Crystal record: Li2Al2Se3Te (C2)

Li2Al2Se3Te was built from Cu2In2Se3Te (C2; itself made from CuInSe2 by substitution) by replacing In by Al, then replacing Cu by Li.

PBE: plane-wave DFT (GPAW), gave the structure
HSE06: hybrid DFT (VASP), at the PBE geometry
PET-MAD-S 1.6+D3(BJ): machine-learned potential, relaxed for itself

Computing times, on virtual CPUs of a shared server
Method | k-points | One run
PBE (GPAW) | 5×5×5 | 3.3 min on 2 CPUs
mBJ (VASP) | 5×5×5 | not given
HSE06 (VASP) | 3×3×3 | not given
PET-MAD-S 1.6+D3(BJ) | n/a | under 1 s on 1 CPU
One run is the wall time to compute the 8-atom cell from scratch, at fixed geometry with those k-points, plus any analysis of its bands, orbitals and charges, which differs between methods.

Spin-orbit coupling is left out of the properties listed below, though the crystal holds Te.

data_Li2Al2Se3Te
_symmetry_space_group_name_H-M 'C2'
_symmetry_Int_Tables_number 5
_cell_length_a 12.526
_cell_length_b 5.996
_cell_length_c 6.113
_cell_angle_alpha 90
_cell_angle_beta 117.65
_cell_angle_gamma 90
loop_
_atom_site_label
_atom_site_fract_x
_atom_site_fract_y
_atom_site_fract_z
Li1 0.1359 0.1075 0.3693
Se1 0.2495 0.382 0.2208
Se2 0 0.8603 0
Al1 0.3718 0.1364 0.1125
Te1 0 0.388 0.5

Property | Method and value
Band gap (eV) | PBE gives 2.64, HSE06 gives 3.52
Formation energy (eV/atom) | PBE gives −0.991, PET-MAD-S 1.6+D3(BJ) gives −1.154
Volume per atom (Å³) | PBE gives 25.41, PET-MAD-S 1.6+D3(BJ) gives 24.24
Bulk modulus (GPa) | PET-MAD-S 1.6+D3(BJ) gives 38
Harmonic-mean electron mass (m_e) | PBE gives 0.295

In PBE the gap is direct; the valence edge is mainly Se p and Te p. mBJ in the program VASP disagrees on the harmonic-mean electron mass, giving 0.395 m_e.

At 0 K, PET-MAD-S 1.6+D3(BJ) finds no imaginary vibration in a supercell of 64 atoms.